Crystal record: Ta2VMo (Fm-3m)

Ta2VMo was derived from Nb2VMo (Fm-3m) by replacing Nb by Ta.

Method
We optimised the atoms and lattice with plane-wave r2SCAN in our DFT code, keeping the symmetry. We then ran RPA@r2SCAN (VASP) on the result. For comparison we relaxed it with the machine-learned potential MACE-MPA-0 and the hybrid HSE06 (our DFT code).

Computing times, on virtual CPUs of a shared AMD EPYC server
Method | k-points | One run
r2SCAN (our DFT code) | 10×10×10 | 22 s on 1 CPU
r2SCAN (GPAW) | 10×10×10 | not given
TPSS (VASP) | 10×10×10 | not given
HSE06 (our DFT code) | 8×8×8 | 38 s on 4 CPUs
G0W0@PBEsol (VASP) | 8×8×8 | not given
RPA@r2SCAN (VASP) | n/a | not given
MACE-MPA-0 | n/a | under 1 s on 1 CPU
One run is the wall time to compute the 4-atom cell from scratch, at fixed geometry with those k-points, plus any analysis of its bands, orbitals and charges, which differs between methods. G0W0@PBEsol (VASP) takes its exchange and screening from every second k-point along each axis. The RPA's time for a cell covers about twenty starts of its program, on the primitive cell and several k-meshes, which count as one run.

The RPA's numerical error is about 5 meV per atom in a crystal with a clear gap and 15 in one without, or at times three times that, so it doesn't resolve smaller differences. The Fermi velocity is from interpolated bands, which at times puts it 10 to 20% too low. HSE06 tends to make a metal's bands too wide and its moments too large, so a GGA is often nearer to measurement. The density of states is a broadened average over interpolated bands, and can be 20% or more from the value at the Fermi level itself.

Structure
Cubic, Fm-3m (No. 225), with a = 6.378 Å
V 4a (0, 0, 0)
Ta 8c (1/4, 1/4, 1/4)
Mo 4b (0, 0, 1/2)

Properties
Property | Method and value
Formation energy (eV/atom) | r2SCAN gives −0.077, RPA@r2SCAN gives −0.085, MACE-MPA-0 gives −0.081, HSE06 gives −0.077
Volume per atom (Å³) | r2SCAN gives 16.22, MACE-MPA-0 gives 16.49, HSE06 gives 16.10
Bulk modulus (GPa) | MACE-MPA-0 gives 221, HSE06 gives 226
Density of states at E_F (states/eV per atom) | r2SCAN gives 1.25, HSE06 gives 1.03
Shear modulus (GPa) | MACE-MPA-0 gives 52
Debye temperature from elasticity (K) | MACE-MPA-0 gives 268
Highest phonon at Γ (cm⁻¹) | r2SCAN gives 243, MACE-MPA-0 gives 203
Mean Fermi velocity (10⁵ m/s) | r2SCAN gives 5.0, HSE06 gives 6.0

It has no band gap in r2SCAN, and the states at the Fermi level are mainly V d and Ta d. It has none in HSE06 either.

Stability
At 0 K, r2SCAN finds no imaginary vibration at the zone centre.